Relaxed structures: Ge3Si

One point defect at a time was put into strained Ge3Si: Si vacancy; Si-on-Ge antisite (site 2 of 2). The perfect cell has 32 atoms. Its lattice was held, and the atoms relaxed.

Ge3Si (C2/m), under +0.8% of biaxial strain in the (100) plane ({111} on the underlying cubic axes), relaxed in PBEsol (GPAW):
{"group": "C2/m", "cell": {"a": 7.951, "b": 8.013, "c": 6.87, "beta": 124.8}, "sites": [["Ge", "4i", 0.1899, 0, 0.6229], ["Ge", "8j", 0.1888, 0.2461, 0.1284], ["Si", "4i", 0.1819, 0.5, 0.6227]]}

A neutral Si vacancy in Ge3Si (C2/m), under +0.8% of biaxial strain in the (100) plane ({111} on the underlying cubic axes), 32-atom cell, relaxed in PBEsol (GPAW):
31
Lattice="0 8.0129 0 -0.0026 4.0065 -9.7042 -9.2434 4.0065 3.2363" pbc="T T T"
Ge -4.724 12.019 -7.282
Ge -1.17 6.028 -6.872
Si -4.652 8.013 -6.86
Ge -1.17 9.998 -6.872
Ge -8.105 9.98 -6.84
Ge -8.105 14.059 -6.84
Ge -3.546 5.975 -6.162
Ge -3.546 10.051 -6.162
Si -6.906 8.013 -6.074
Ge -0.004 4.006 -6.028
Ge -6.934 12.019 -6.01
Ge -3.467 5.955 -3.671
Ge -3.467 10.071 -3.671
Si -0.017 4.006 -3.601
Ge -6.913 8.013 -3.646
Si -6.922 12.019 -3.53
Si -2.278 4.006 -2.851
Si -9.224 12.019 -2.867
Ge -2.321 8.013 -2.835
Ge -5.762 6.013 -2.735
Ge -5.762 10.013 -2.735
Ge -2.324 4.006 -0.419
Si -2.563 8.013 -0.397
Ge -9.159 12.019 -0.423
Ge -5.568 6.254 -0.221
Ge -5.568 9.772 -0.221
Ge -1.244 1.924 0.364
Ge -4.653 4.006 0.428
Ge -8.014 6.069 0.399
Ge -1.244 6.089 0.364
Ge -8.014 9.957 0.399

A neutral Si-on-Ge antisite (site 2 of 2) in Ge3Si (C2/m), under +0.8% of biaxial strain in the (100) plane ({111} on the underlying cubic axes), 32-atom cell, relaxed in PBEsol (GPAW):
32
Lattice="0 8.0129 0 -0.0026 4.0065 -9.7042 -9.2434 4.0065 3.2363" pbc="T T T"
Ge -1.144 6.04 -6.859
Ge -8.076 9.985 -6.858
Ge -1.184 9.983 -6.853
Ge -4.598 11.992 -6.889
Ge -8.065 14.055 -6.854
Si -4.635 8.042 -6.838
Ge -3.481 6.041 -6.078
Si -6.893 8.02 -6.082
Si -3.484 9.984 -6.078
Ge -0.019 3.999 -6.037
Ge -6.931 12.014 -6.032
Ge -6.935 8.011 -3.664
Ge -3.46 10.046 -3.665
Si -0.033 4.006 -3.619
Ge -3.453 5.978 -3.625
Si -6.972 12.021 -3.614
Si -2.285 4 -2.861
Si -9.224 12.025 -2.851
Ge -5.793 5.978 -2.843
Ge -2.323 8.018 -2.81
Ge -5.794 10.048 -2.84
Ge -2.304 4.004 -0.441
Ge -5.763 6.042 -0.39
Si -2.342 8.014 -0.39
Ge -5.755 9.986 -0.38
Ge -9.239 12.02 -0.433
Ge -1.169 1.972 0.391
Ge -4.622 4.014 0.443
Ge -8.102 6.041 0.392
Ge -1.168 6.041 0.389
Si -4.585 8.008 0.393
Ge -8.101 9.985 0.393
